Relaxed structures from a DFT study of ZnO (P63mc) with Sb on 2.08% of the Zn sites (8.8×10²⁰ cm⁻³); periodic array of neutral dopants, at the undoped r2SCAN lattice

They can include metastable forms, forms that only their symmetry keeps from distorting, and reference structures, such as a clean host or a free molecule. Many lattices were held, and may come from another functional.

A doped cell (48 O, 1 Sb and 47 Zn atoms), relaxed in r2SCAN on the undoped crystal's lattice:
96
Lattice="0 0 -10.4233 -9.7064 -5.604 0 -9.7064 5.604 0" pbc="T T T"
Zn -6.487 -3.745 -10.412
Zn -11.324 -0.915 -10.412
Zn -6.455 1.859 -10.412
Sb -1.618 -0.934 -10.263
O -12.911 -3.748 -8.464
O -9.738 -3.748 -8.464
O -4.827 -0.955 -8.464
O -14.56 -0.934 -8.466
O -8.089 -0.934 -8.466
O -12.947 1.901 -8.464
O -9.701 1.901 -8.464
O -8.114 4.649 -8.464
O -6.484 -3.744 -8.446
O -11.324 -0.919 -8.446
O -6.458 1.86 -8.446
Zn -8.105 -4.679 -7.828
Zn -16.172 -1.87 -7.829
Zn -12.943 -1.863 -7.829
Zn -9.705 -1.863 -7.829
Zn -6.476 -1.87 -7.829
Zn -14.564 0.93 -7.829
Zn -8.085 0.93 -7.829
Zn -4.837 0.925 -7.828
Zn -11.324 0.953 -7.828
Zn -11.324 -4.589 -7.651
Zn -3.305 -1.908 -7.651
O -1.618 -0.934 -7.668
Zn -9.637 3.696 -7.651
O -8.084 -4.667 -5.855
O -16.162 -1.87 -5.859
O -12.948 -1.854 -5.859
O -9.7 -1.854 -5.859
O -6.487 -1.87 -5.859
O -14.569 0.921 -5.859
O -11.324 0.929 -5.855
O -8.079 0.921 -5.859
O -4.858 0.937 -5.855
O -11.324 -4.563 -5.68
O -3.328 -1.921 -5.68
O -9.614 3.683 -5.68
Zn -1.618 -0.934 -5.386
Zn -12.998 -3.695 -5.184
Zn -9.651 -3.695 -5.184
Zn -6.461 -3.73 -5.231
Zn -17.731 -0.906 -5.184
Zn -14.56 -0.934 -5.221
Zn -11.324 -0.945 -5.231
Zn -8.089 -0.934 -5.221
Zn -4.917 -0.906 -5.184
Zn -12.95 1.799 -5.184
Zn -9.698 1.799 -5.184
Zn -6.481 1.874 -5.231
O -1.618 -0.934 -3.323
O -12.974 -3.716 -3.205
O -9.675 -3.716 -3.205
O -6.47 -3.735 -3.249
O -17.762 -0.916 -3.205
O -14.56 -0.934 -3.242
O -11.324 -0.935 -3.249
O -8.089 -0.934 -3.242
O -4.886 -0.916 -3.205
O -12.943 1.83 -3.205
O -9.705 1.83 -3.205
O -6.472 1.869 -3.249
Zn -11.324 -4.665 -2.802
Zn -3.24 -1.871 -2.802
Zn -9.702 3.733 -2.802
Zn -8.072 -4.66 -2.593
Zn -6.489 -1.881 -2.615
Zn -12.94 -1.846 -2.615
Zn -9.708 -1.846 -2.615
Zn -14.58 0.925 -2.615
Zn -11.324 0.915 -2.593
Zn -8.068 0.925 -2.615
Zn -4.87 0.944 -2.593
Zn -6.453 3.723 -2.615
O -3.19 -1.842 -0.745
O -1.618 0.881 -0.745
O -9.752 3.762 -0.745
O -8.111 -4.683 -0.612
O -12.929 -1.857 -0.633
O -9.719 -1.857 -0.633
O -6.474 -1.884 -0.633
O -14.575 0.94 -0.633
O -8.073 0.94 -0.633
O -4.831 0.921 -0.612
O -11.324 0.96 -0.612
O -6.468 3.72 -0.633
Zn -12.958 -3.696 -0.008
Zn -9.69 -3.696 -0.008
Zn -17.752 -0.94 -0.008
Zn -14.56 -0.934 -0.012
Zn -8.089 -0.934 -0.012
Zn -4.897 -0.94 -0.008
Zn -12.969 1.833 -0.008
Zn -9.68 1.833 -0.008

A doped cell (48 O, 1 Sb and 47 Zn atoms), relaxed in r2SCAN on the undoped crystal's lattice:
96
Lattice="0 0 -10.4233 -9.7064 -5.604 0 -9.7064 5.604 0" pbc="T T T"
Zn -9.636 -3.636 -10.418
Zn -17.792 -0.911 -10.397
Zn -12.991 1.757 -10.415
Zn -9.725 1.855 -10.396
Zn -6.46 1.863 -10.419
Sb -1.841 -0.799 -10.315
O -12.901 -3.753 -8.464
O -4.818 -0.961 -8.462
O -14.552 -0.95 -8.46
O -11.315 -0.937 -8.46
O -8.071 -0.934 -8.46
O -16.171 1.861 -8.46
O -9.701 -3.745 -8.45
O -12.932 1.864 -8.447
O -9.686 1.862 -8.437
O -6.448 1.854 -8.448
O -8.076 4.654 -8.437
O -11.244 4.619 -8.174
Zn -12.93 -1.87 -7.831
Zn -9.691 -1.858 -7.831
Zn -6.464 -1.878 -7.83
Zn -17.779 0.926 -7.815
Zn -14.563 0.914 -7.829
Zn -11.309 0.922 -7.812
Zn -8.063 0.921 -7.808
Zn -4.829 0.92 -7.838
Zn -6.448 3.719 -7.808
Zn -11.299 -4.622 -7.719
Zn -12.973 3.687 -7.717
Zn -9.591 3.667 -7.686
O -12.94 -1.862 -5.86
O -9.7 -1.86 -5.861
O -6.475 -1.873 -5.859
O -14.564 0.924 -5.861
O -4.851 0.932 -5.866
O -11.318 -4.655 -5.768
O -17.783 0.92 -5.845
O -11.306 0.93 -5.842
O -8.086 0.936 -5.836
O -12.953 3.722 -5.767
O -6.472 3.732 -5.837
O -9.677 3.718 -5.733
Zn -12.969 -3.717 -5.222
Zn -9.664 -3.713 -5.228
Zn -17.763 -0.925 -5.166
Zn -14.559 -0.939 -5.223
Zn -11.32 -0.944 -5.224
Zn -8.084 -0.933 -5.223
Zn -4.883 -0.921 -5.22
Zn -12.941 1.82 -5.225
Zn -9.698 1.835 -5.165
Zn -16.168 1.868 -5.224
Zn -6.465 1.864 -5.217
Zn -11.314 4.663 -5.212
O -9.665 -3.701 -3.26
O -12.951 1.818 -3.257
O -12.975 -3.712 -3.249
O -6.472 -3.727 -3.247
O -14.585 -0.939 -3.247
O -11.332 -0.937 -3.247
O -8.095 -0.908 -3.247
O -4.887 -0.918 -3.246
O -1.649 -0.915 -3.206
O -9.722 1.883 -3.181
O -6.476 1.871 -3.239
O -8.109 4.677 -3.183
Zn -11.314 -4.602 -2.756
Zn -12.992 3.695 -2.749
Zn -8.081 -4.651 -2.604
Zn -6.497 -1.864 -2.625
Zn -12.958 -1.846 -2.625
Zn -9.705 -1.843 -2.621
Zn -14.581 0.922 -2.62
Zn -11.336 0.918 -2.603
Zn -8.087 0.946 -2.608
Zn -4.863 0.941 -2.613
Zn -6.48 3.729 -2.61
Zn -9.734 3.753 -2.64
O -11.255 -4.485 -0.767
O -13.056 3.589 -0.756
O -8.102 -4.673 -0.624
O -6.511 -1.864 -0.644
O -12.965 -1.831 -0.644
O -9.7 -1.806 -0.644
O -14.61 0.902 -0.644
O -11.327 0.947 -0.624
O -4.834 0.924 -0.625
O -8.105 0.989 -0.627
O -6.526 3.724 -0.628
O -9.878 3.835 -0.558
Zn -12.958 -3.669 -0.017
Zn -6.483 -3.728 -0.008
Zn -14.608 -0.952 -0.008
Zn -4.918 -0.95 -0.015
Zn -11.335 -0.927 -0.008
Zn -8.094 -0.882 -0.007
